Relaxed structures: MgO

Shear strain was applied to MgO between [001] and [110]. The strain is the decrease of the right angle between them, in hundredths of a radian. Only the atoms relaxed in the strained cells.

MgO (Fm-3m), +1.12% shear strain between [001] and [110], relaxed in PBEsol (Quantum ESPRESSO):
{"group": "C2/m", "cell": {"a": 5.137, "b": 2.981, "c": 2.982, "beta": 124.84}, "sites": [["Mg", "2a", 0, 0, 0], ["O", "2d", 0, 0.5, 0.5]]}

MgO (Fm-3m), +1.12% shear strain between [001] and [110], relaxed in r2SCAN+D4 (VASP):
{"group": "C2/m", "cell": {"a": 5.096, "b": 2.958, "c": 2.958, "beta": 124.84}, "sites": [["Mg", "2a", 0, 0, 0], ["O", "2d", 0, 0.5, 0.5]]}

MgO (Fm-3m), +1.12% shear strain between [001] and [110], relaxed in PBE+D3(BJ) (CP2K):
{"group": "C2/m", "cell": {"a": 5.163, "b": 2.997, "c": 2.997, "beta": 124.84}, "sites": [["Mg", "2a", 0, 0, 0], ["O", "2d", 0, 0.5, 0.5]]}

MgO (Fm-3m), +2.25% shear strain between [001] and [110], relaxed in r2SCAN+D4 (VASP):
{"group": "C2/m", "cell": {"a": 5.069, "b": 2.958, "c": 2.958, "beta": 124.4}, "sites": [["Mg", "2a", 0, 0, 0], ["O", "2d", 0, 0.5, 0.5]]}

MgO (Fm-3m), +2.25% shear strain between [001] and [110], relaxed in PBE+D3(BJ) (CP2K):
{"group": "C2/m", "cell": {"a": 5.136, "b": 2.997, "c": 2.997, "beta": 124.4}, "sites": [["Mg", "2a", 0, 0, 0], ["O", "2d", 0, 0.5, 0.5]]}

MgO (Fm-3m), +3.38% shear strain between [001] and [110], relaxed in PBEsol (Quantum ESPRESSO):
{"group": "C2/m", "cell": {"a": 5.082, "b": 2.981, "c": 2.982, "beta": 123.97}, "sites": [["Mg", "2a", 0, 0, 0], ["O", "2d", 0, 0.5, 0.5]]}

MgO (Fm-3m), +3.38% shear strain between [001] and [110], relaxed in r2SCAN+D4 (VASP):
{"group": "C2/m", "cell": {"a": 5.041, "b": 2.958, "c": 2.958, "beta": 123.97}, "sites": [["Mg", "2a", 0, 0, 0], ["O", "2d", 0, 0.5, 0.5]]}

MgO (Fm-3m), +3.38% shear strain between [001] and [110], relaxed in PBE+D3(BJ) (CP2K):
{"group": "C2/m", "cell": {"a": 5.108, "b": 2.997, "c": 2.997, "beta": 123.97}, "sites": [["Mg", "2a", 0, 0, 0], ["O", "2d", 0, 0.5, 0.5]]}
